Computed properties of AgCuCdSiSe4 (I-4)

The starting structure is a calculated one from the Open Quantum Materials Database.

How was it computed?
PBEsol: plane-wave DFT (VASP), gave the structure
HSE06: hybrid DFT (VASP), relaxed for itself
PET-OMat-S: machine-learned potential, relaxed for itself

Computing times, on virtual CPUs of a shared Intel Xeon server
Method | k-points | One run
PBEsol (VASP) | 6×6×6 | 4.2 min on 1 CPU
r2SCAN (VASP) | 6×6×6 | 3.8 min on 8 CPUs
PBE0 (VASP) | 3×3×3 | 3 min on 16 CPUs
HSE06 (VASP) | 3×3×3 | 3 min on 16 CPUs
PET-OMat-S | n/a | under 1 s on 1 CPU
One run is the wall time to compute the 8-atom cell from scratch, at fixed geometry with those k-points, plus any analysis of its bands, orbitals and charges, which differs between methods. Semilocal runs correct the energies, forces and stresses of PBE0 (VASP) and HSE06 (VASP) for a coarse k-mesh, and a single run's time leaves them out.

The HSE06 k-mesh is coarse, which can put its gap about 0.1 eV off.

What does the calculation predict?
Property | PBEsol | HSE06 | PET-OMat-S
Band gap (eV) | 0.25 | 1.43 | n/a
Formation energy (eV/atom) | −0.339 | −0.502 | −0.367
Volume per atom (Å³) | 23.43 | 24.22 | 24.66
Bulk modulus (GPa) | 64 | n/a | 54
Harmonic-mean electron mass (m_e) | n/a | 0.137 | n/a
Harmonic-mean hole mass (m_e) | n/a | 0.36 | n/a

The PBEsol gap is so narrow that the bands may be crossed or inverted. PBE0 typically makes a semiconductor's gap 0.5 eV too wide. The hybrid PBE0 in the program VASP disagrees on the band gap, giving 2.05 eV.

What is known of its stability?
At 0 K, PBEsol finds no imaginary vibration at the zone centre.

Where are the atoms?
The crystal is tetragonal (I-4). Its primitive cell in JSON:
{"lattice_angstrom": [[-2.8969, 2.8969, 5.5845], [2.8969, -2.8969, 5.5845], [2.8969, 2.8969, -5.5845]], "species": ["Si", "Cu", "Se", "Se", "Se", "Se", "Ag", "Cd"], "fractional": [[0.75, 0.25, 0.5], [0.5, 0.5, 0.0], [0.4159, 0.8858, 0.0532], [0.1142, 0.1674, 0.5301], [0.8326, 0.3627, 0.9468], [0.6373, 0.5841, 0.4699], [0.0, 0.0, 0.0], [0.25, 0.75, 0.5]]}